Relaxed structures: Ti2NbMoN4

In Ti2NbMoN4, every Nb atom was replaced by V, Zr or Ru. Each began in the structure of Ti2NbMoN4, and the atoms and the lattice relaxed within its symmetry.

Ti2NbMoN4 (P-6m2), relaxed in PBEsol (our DFT code):
{"group": "P-6m2", "cell": {"a": 2.876, "c": 11.045}, "sites": [["Mo", "1b", 0, 0, 0.5], ["N", "2h", "1/3", "2/3", 0.1293], ["N", "2i", "2/3", "1/3", 0.3769], ["Nb", "1a", 0, 0, 0], ["Ti", "2g", 0, 0, 0.2509]]}

Ti2NbMoN4 (P-6m2), relaxed in OFR2 (VASP):
{"group": "P-6m2", "cell": {"a": 2.892, "c": 11.068}, "sites": [["Mo", "1b", 0, 0, 0.5], ["N", "2h", "1/3", "2/3", 0.1299], ["N", "2i", "2/3", "1/3", 0.3756], ["Nb", "1a", 0, 0, 0], ["Ti", "2g", 0, 0, 0.2511]]}

Ti2VMoN4 (P-6m2), relaxed in PBEsol (our DFT code):
{"group": "P-6m2", "cell": {"a": 2.813, "c": 10.847}, "sites": [["Mo", "1b", 0, 0, 0.5], ["N", "2h", "1/3", "2/3", 0.1177], ["N", "2i", "2/3", "1/3", 0.3741], ["Ti", "2g", 0, 0, 0.2433], ["V", "1a", 0, 0, 0]]}

Ti2VMoN4 (P-6m2), relaxed in OFR2 (VASP):
{"group": "P-6m2", "cell": {"a": 2.83, "c": 10.874}, "sites": [["Mo", "1b", 0, 0, 0.5], ["N", "2h", "1/3", "2/3", 0.1184], ["N", "2i", "2/3", "1/3", 0.373], ["Ti", "2g", 0, 0, 0.2435], ["V", "1a", 0, 0, 0]]}

Ti2ZrMoN4 (P-6m2), relaxed in PBEsol (our DFT code):
{"group": "P-6m2", "cell": {"a": 2.926, "c": 11.028}, "sites": [["Mo", "1b", 0, 0, 0.5], ["N", "2h", "1/3", "2/3", 0.1385], ["N", "2i", "2/3", "1/3", 0.3783], ["Ti", "2g", 0, 0, 0.2524], ["Zr", "1a", 0, 0, 0]]}

Ti2ZrMoN4 (P-6m2), relaxed in OFR2 (VASP):
{"group": "P-6m2", "cell": {"a": 2.948, "c": 11.024}, "sites": [["Mo", "1b", 0, 0, 0.5], ["N", "2h", "1/3", "2/3", 0.1398], ["N", "2i", "2/3", "1/3", 0.3768], ["Ti", "2g", 0, 0, 0.253], ["Zr", "1a", 0, 0, 0]]}

Ti2RuMoN4 (P-6m2), unstable to distortion according to a learned potential, relaxed in OFR2 (VASP):
{"group": "P-6m2", "cell": {"a": 2.873, "c": 10.982}, "sites": [["Mo", "1b", 0, 0, 0.5], ["N", "2h", "1/3", "2/3", 0.1397], ["N", "2i", "2/3", "1/3", 0.3779], ["Ru", "1a", 0, 0, 0], ["Ti", "2g", 0, 0, 0.2444]]}

Ti2RuMoN4 (P-6m2), held on the lattice of Ti2NbMoN4, relaxed in r2SCAN (our DFT code):
{"group": "P-6m2", "cell": {"a": 2.902, "c": 11.06}, "sites": [["Mo", "1b", 0, 0, 0.5], ["N", "2h", "1/3", "2/3", 0.1438], ["N", "2i", "2/3", "1/3", 0.3794], ["Ru", "1a", 0, 0, 0], ["Ti", "2g", 0, 0, 0.2442]]}

Ti2RuMoN4 (P-6m2), held on the lattice of Ti2NbMoN4, relaxed in PBEsol (our DFT code):
{"group": "P-6m2", "cell": {"a": 2.876, "c": 11.045}, "sites": [["Mo", "1b", 0, 0, 0.5], ["N", "2h", "1/3", "2/3", 0.1386], ["N", "2i", "2/3", "1/3", 0.379], ["Ru", "1a", 0, 0, 0], ["Ti", "2g", 0, 0, 0.2442]]}

Ti2RuMoN4 (P-6m2), held on the lattice of Ti2NbMoN4, relaxed in OFR2 (VASP):
{"group": "P-6m2", "cell": {"a": 2.892, "c": 11.068}, "sites": [["Mo", "1b", 0, 0, 0.5], ["N", "2h", "1/3", "2/3", 0.1415], ["N", "2i", "2/3", "1/3", 0.3787], ["Ru", "1a", 0, 0, 0], ["Ti", "2g", 0, 0, 0.2443]]}
